Relaxed structures: LaYAgCu

The outermost plane of Ag on both faces of a (110) film of LaYAgCu was replaced by Zn, Cd or Au. The film has 12 atoms in its cell. They relaxed, at the in-plane lattice that an earlier step gave it.

A (110) film of LaYAgCu, about 8 Å thick, relaxed in PBEsol:
12
Lattice="7.3384 0 0 0 5.0069 0 0 0 18.0094" pbc="T T F"
La 7.319 2.503 6.438
Y 3.464 2.503 6.53
Ag 5.264 0 6.681
Cu 1.849 0 6.76
La 0.033 0 9.005
Y 3.475 0 9.005
Cu 1.954 2.503 9.005
Ag 5.227 2.503 9.005
Cu 1.849 0 11.249
Ag 5.264 0 11.329
Y 3.464 2.503 11.48
La 7.319 2.503 11.572

A (110) film of LaYAgCu, about 8 Å thick, relaxed in r2SCAN:
12
Lattice="7.3384 0 0 0 5.0069 0 0 0 18.0094" pbc="T T F"
La 7.329 2.503 6.298
Y 3.46 2.503 6.497
Ag 5.266 0 6.624
Cu 1.839 0 6.722
La 0.025 0 9.005
Y 3.474 0 9.005
Cu 1.96 2.503 9.005
Ag 5.234 2.503 9.005
Cu 1.839 0 11.287
Ag 5.266 0 11.385
Y 3.46 2.503 11.513
La 7.329 2.503 11.712

A (110) film of LaYAgCu, about 8 Å thick, with Zn for the outermost Ag, relaxed in PBEsol:
12
Lattice="7.3384 0 0 0 5.0069 0 0 0 18.1333" pbc="T T F"
La 7.257 2.503 6.547
Zn 5.26 0 6.646
Y 3.454 2.503 6.613
Cu 1.879 0 6.851
La 0.055 0 9.067
Y 3.549 0 9.067
Cu 1.945 2.503 9.067
Ag 5.231 2.503 9.067
Cu 1.879 0 11.282
Zn 5.26 0 11.487
Y 3.454 2.503 11.52
La 7.257 2.503 11.587

A (110) film of LaYAgCu, about 8 Å thick, with Zn for the outermost Ag, relaxed in r2SCAN:
12
Lattice="7.3384 0 0 0 5.0069 0 0 0 18.1333" pbc="T T F"
La 7.242 2.503 6.405
Zn 5.241 0 6.567
Y 3.461 2.503 6.578
Cu 1.873 0 6.814
La 0.056 0 9.067
Y 3.563 0 9.067
Cu 1.967 2.503 9.067
Ag 5.261 2.503 9.067
Cu 1.873 0 11.319
Zn 5.241 0 11.566
Y 3.461 2.503 11.556
La 7.242 2.503 11.728

A (110) film of LaYAgCu, about 8 Å thick, with Cd for the outermost Ag, relaxed in PBEsol:
12
Lattice="7.3384 0 0 0 5.0069 0 0 0 18.1333" pbc="T T F"
Cd 5.244 0 6.45
La 7.317 2.503 6.52
Y 3.402 2.503 6.602
Cu 1.874 0 6.839
La 0.078 0 9.067
Y 3.532 0 9.067
Cu 1.964 2.503 9.067
Ag 5.234 2.503 9.067
Cu 1.874 0 11.294
Y 3.402 2.503 11.531
La 7.317 2.503 11.613
Cd 5.244 0 11.684

A (110) film of LaYAgCu, about 8 Å thick, with Cd for the outermost Ag, relaxed in r2SCAN:
12
Lattice="7.3384 0 0 0 5.0069 0 0 0 18.1333" pbc="T T F"
La 7.322 2.503 6.346
Cd 5.233 0 6.357
Y 3.412 2.503 6.58
Cu 1.861 0 6.805
La 0.062 0 9.067
Y 3.534 0 9.067
Cu 1.97 2.503 9.067
Ag 5.26 2.503 9.067
Cu 1.861 0 11.328
Y 3.412 2.503 11.554
Cd 5.233 0 11.777
La 7.322 2.503 11.787

A (110) film of LaYAgCu, about 8 Å thick, with Au for the outermost Ag, relaxed in PBEsol:
12
Lattice="7.3384 0 0 0 5.0069 0 0 0 18.1333" pbc="T T F"
La 7.266 2.503 6.439
Y 3.51 2.503 6.595
Cu 1.835 0 6.836
Au 5.282 0 6.803
La 0.007 0 9.067
Y 3.492 0 9.067
Cu 1.952 2.503 9.067
Ag 5.243 2.503 9.067
Cu 1.835 0 11.297
Au 5.282 0 11.331
Y 3.51 2.503 11.538
La 7.266 2.503 11.694

A (110) film of LaYAgCu, about 8 Å thick, with Au for the outermost Ag, relaxed in r2SCAN:
12
Lattice="7.3384 0 0 0 5.0069 0 0 0 18.1333" pbc="T T F"
La 7.272 2.503 6.331
Y 3.504 2.503 6.553
Cu 1.832 0 6.795
Au 5.278 0 6.753
La 0.005 0 9.067
Y 3.495 0 9.067
Cu 1.977 2.503 9.067
Ag 5.233 2.503 9.067
Cu 1.832 0 11.338
Au 5.278 0 11.381
Y 3.504 2.503 11.58
La 7.272 2.503 11.803
